Trigonal IrCuSbAs from first principles

This crystal was built from CoCuSbAs (P3m1; itself made from NiAs by substitution) by replacing Co by Ir.

We optimised the atoms and lattice with plane-wave PBEsol in VASP, keeping the symmetry. For comparison we relaxed it with the machine-learned potential PET-OMat-S.

Computing times, on virtual CPUs of a shared server
Method | k-points | One run
PBEsol (VASP) | 12×12×8 | 1.9 min on 2 CPUs
r2SCAN (VASP) | 12×12×8 | 6.8 min on 4 CPUs
PET-OMat-S | n/a | under 1 s on 1 CPU
One run is the wall time to compute the 4-atom cell from scratch, at fixed geometry with those k-points, plus any analysis of its bands, orbitals and charges, which differs between methods.

The density of states is a broadened average over interpolated bands, and can be 20% or more from the value at the Fermi level itself. The Fermi velocity is from interpolated bands, which at times puts it 10 to 20% too low.

Property | Method and value
Formation energy (eV/atom) | PBEsol gives −0.081, PET-OMat-S gives −0.074
Volume per atom (Å³) | PBEsol gives 17.90, PET-OMat-S gives 18.56
Density of states at E_F (states/eV per atom) | PBEsol gives 0.64
Mean Fermi velocity (10⁵ m/s) | PBEsol gives 5.2

It has no band gap in PBEsol.

At 0 K, PET-OMat-S finds almost no stiffness against one strain.

data_IrCuSbAs
_symmetry_space_group_name_H-M 'P3m1'
_symmetry_Int_Tables_number 156
_cell_length_a 3.989
_cell_length_b 3.989
_cell_length_c 5.197
_cell_angle_alpha 90
_cell_angle_beta 90
_cell_angle_gamma 120
loop_
_atom_site_label
_atom_site_fract_x
_atom_site_fract_y
_atom_site_fract_z
Ir1 0 0 0.9829
Cu1 0 0 0.4986
As1 0.6667 0.3333 0.777
Sb1 0.3333 0.6667 0.2416